Computed properties of MgSnS2 (P3m1)

This crystal was built from MgSnTe2 (P3m1) by replacing Te by S.

Method
r2SCAN: meta-GGA DFT (VASP), gave the structure
HSE06: hybrid DFT (VASP), at the r2SCAN geometry

Computing times, on virtual CPUs of a shared Intel Xeon server
Method | k-points | One run
r2SCAN (VASP) | 8×8×4 | 61 s on 1 CPU
SCAN (VASP) | 8×8×4 | 42 s on 1 CPU
revM06 (VASP) | 4×4×2 | 98 s on 1 CPU
HSE06 (VASP) | 4×4×2 | 69 s on 1 CPU
One run is the wall time to compute the 4-atom cell from scratch, at fixed geometry with those k-points, plus any analysis of its bands, orbitals and charges, which differs between methods.

The formation energy's elemental references include the S8 molecule. A mobility here is the drift mobility that phonons alone allow, with no impurities, defects or alloy disorder; a Hall mobility can be 0.6 to 2 times that. It is from the Boltzmann equation at the r2SCAN geometry, with bands fitted to a separate HSE06 run and spin–orbit coupling added. The phonons and couplings are PBEsol's, as the program for them takes no meta-GGA. The phonons are adjusted to match the speeds of sound and zone-centre vibrations of r2SCAN (VASP), and PBEsol's permittivity is lowered by a rule tuned to measured ones. In tests with r2SCAN the mobility was 0.7 to 1.2 times the highest measured one for the purest crystals (Si, Ge, GaAs and InP). Across 33 crystals this ratio was typically 1.3, as it was with PBEsol, and between 0.8 and 5 in four cases out of five. A change of under about 10% can be numerical. For electrons, two kinds of valley lie so close in energy that HSE06's usual error could change the mobility greatly.

Properties
Property | Method and value
Band gap (eV) | r2SCAN gives 1.85, HSE06 gives 2.16
Formation energy (eV/atom) | r2SCAN gives −0.971
Volume per atom (Å³) | r2SCAN gives 24.81
Electron mobility at 300 K (mean over directions), in cm²/(V s) | r2SCAN gives 26.4

In r2SCAN the valence edge is mainly S p and Sn s. revM06 typically makes a semiconductor's gap 1.3 eV too wide. The hybrid revM06 in the program VASP disagrees on the band gap, giving 3.47 eV.

Stability
At 0 K, r2SCAN finds no imaginary vibration at the zone centre.

Structure
The crystal is trigonal, P3m1 (No. 156), with a = 4.010 Å, c = 7.124 Å. Its sites are Mg 1a (0, 0, 0.997); Sn 1b (1/3, 2/3, 0.450); S 1a (0, 0, 0.648), 1c (2/3, 1/3, 0.110).